Crystal record: Hf2TiTaS2Te5Se (Pm)

This crystal was derived from Hf3TaS2Se6 (P2/m; itself made from HfSe2 by substitution) by replacing 83.3% of the Se by Te in an ordered pattern, then replacing 33.3% of the Hf by Ti in an ordered pattern.

Method
The geometry is from r2SCAN+D3(BJ) (our DFT code, 500 eV cutoff) under symmetry constraints. Single-point runs followed with the hybrid HSE06+D3(BJ) (our DFT code) and the hybrid HSE12s (our DFT code). Values from rVV10 (our DFT code) follow a separate relaxation.

Computing times, on virtual CPUs of a shared AMD EPYC server
Method | k-points | One run
r2SCAN+D3(BJ) (our DFT code) | 3×8×4 | 3 min on 1 CPU
r2SCAN+D3(BJ) (VASP) | 3×8×4 | not given
rVV10 (our DFT code) | 3×8×4 | 1.8 min on 1 CPU
TPSS (VASP) | 3×8×4 | not given
mBEEF (VASP) | 3×8×4 | not given
HSE06+D3(BJ) (our DFT code) | 3×8×4 | 1.8 min on 8 CPUs
HSE12s (our DFT code) | 3×8×4 | 1.9 min on 8 CPUs
One run is the wall time to compute the 12-atom cell from scratch, at fixed geometry with those k-points, plus any analysis of its bands, orbitals and charges, which differs between methods.

The formation energy's elemental references include the S8 molecule. HSE06+D3(BJ) tends to make a metal's bands too wide and its moments too large, so a GGA is often nearer to measurement. HSE12s tends to make a metal's bands too wide and its moments too large, so a GGA is often nearer to measurement. HSE12s is a refit of the screened hybrid HSE06, with more exact exchange of half the range. The density of states is a broadened average over interpolated bands, and can be 20% or more from the value at the Fermi level itself.

Structure
The crystal is monoclinic (Pm). Its primitive cell in fractional coordinates:
a, b, c = 9.507, 3.698, 9.086 Å; α, β, γ = 90°, 88.36°, 90°
S 0.0104 0 0.6964
S 0.9854 0 0.3107
Te 0.3002 0.5 0.4801
Te 0.4652 0 0.7818
Te 0.2049 0.5 0.0174
Te 0.797 0.5 0.9733
Te 0.7005 0.5 0.5285
Se 0.5285 0 0.2024
Ti 0.7584 0 0.7481
Hf 0.2458 0 0.2505
Hf 0.9975 0.5 0.5051
Ta 0.5064 0.5 0.0055

Properties
Formation energy (eV/atom): r2SCAN+D3(BJ) gives −1.047, rVV10 gives −0.861
Volume per atom (Å³): r2SCAN+D3(BJ) gives 26.61, rVV10 gives 27.26
Density of states within 0.4 eV of E_F (states/eV per atom): r2SCAN+D3(BJ) gives 0.42, HSE06+D3(BJ) gives 0.34, rVV10 gives 0.47, HSE12s gives 0.35

It has no band gap in r2SCAN+D3(BJ). It has none in HSE06+D3(BJ) or HSE12s either.

Stability
Its r2SCAN+D3(BJ) energy of mixing from Hf3TaS2Te5Se and Ti3TaS2Te5Se in the Pm structure is −4 meV/atom.